Relaxed structures: Zr2Mo3C3Sn2

Hydrostatic pressure was applied to Zr2Mo3C3Sn2. The atoms and the lattice relaxed at each pressure.

Zr2Mo3C3Sn2 (P3m1), unstable to distortion according to a learned potential, relaxed in PBE (GPAW):
{"group": "P3m1", "cell": {"a": 3.359, "c": 18.569}, "sites": [["C", "1a", 0, 0, 0.5351], ["C", "1b", "1/3", "2/3", 0.6704], ["C", "1c", "2/3", "1/3", 0.4173], ["Mo", "1a", 0, 0, 0.4152], ["Mo", "1b", "1/3", "2/3", 0.5673], ["Mo", "1c", "2/3", "1/3", 0.3001], ["Sn", "1a", 0, 0, 0.7336], ["Sn", "1b", "1/3", "2/3", 0.0279], ["Zr", "1a", 0, 0, 0.8931], ["Zr", "1b", "1/3", "2/3", 0.19]]}

Zr2Mo3C3Sn2 (P3m1), at 3 GPa, relaxed in PBE (GPAW):
{"group": "P3m1", "cell": {"a": 3.332, "c": 18.433}, "sites": [["C", "1a", 0, 0, 0.5346], ["C", "1b", "1/3", "2/3", 0.6715], ["C", "1c", "2/3", "1/3", 0.4174], ["Mo", "1a", 0, 0, 0.4145], ["Mo", "1b", "1/3", "2/3", 0.568], ["Mo", "1c", "2/3", "1/3", 0.2994], ["Sn", "1a", 0, 0, 0.7348], ["Sn", "1b", "1/3", "2/3", 0.0278], ["Zr", "1a", 0, 0, 0.8936], ["Zr", "1b", "1/3", "2/3", 0.1885]]}

Zr2Mo3C3Sn2 (P3m1), at 6 GPa, relaxed in PBE (GPAW):
{"group": "P3m1", "cell": {"a": 3.307, "c": 18.314}, "sites": [["C", "1a", 0, 0, 0.5341], ["C", "1b", "1/3", "2/3", 0.6724], ["C", "1c", "2/3", "1/3", 0.4175], ["Mo", "1a", 0, 0, 0.4139], ["Mo", "1b", "1/3", "2/3", 0.5685], ["Mo", "1c", "2/3", "1/3", 0.2988], ["Sn", "1a", 0, 0, 0.7358], ["Sn", "1b", "1/3", "2/3", 0.0277], ["Zr", "1a", 0, 0, 0.8939], ["Zr", "1b", "1/3", "2/3", 0.1874]]}

Zr2Mo3C3Sn2 (P3m1), at 12 GPa, relaxed in PBE (GPAW):
{"group": "P3m1", "cell": {"a": 3.263, "c": 18.111}, "sites": [["C", "1a", 0, 0, 0.5332], ["C", "1b", "1/3", "2/3", 0.6739], ["C", "1c", "2/3", "1/3", 0.4178], ["Mo", "1a", 0, 0, 0.4128], ["Mo", "1b", "1/3", "2/3", 0.5694], ["Mo", "1c", "2/3", "1/3", 0.2978], ["Sn", "1a", 0, 0, 0.7376], ["Sn", "1b", "1/3", "2/3", 0.0275], ["Zr", "1a", 0, 0, 0.8945], ["Zr", "1b", "1/3", "2/3", 0.1855]]}
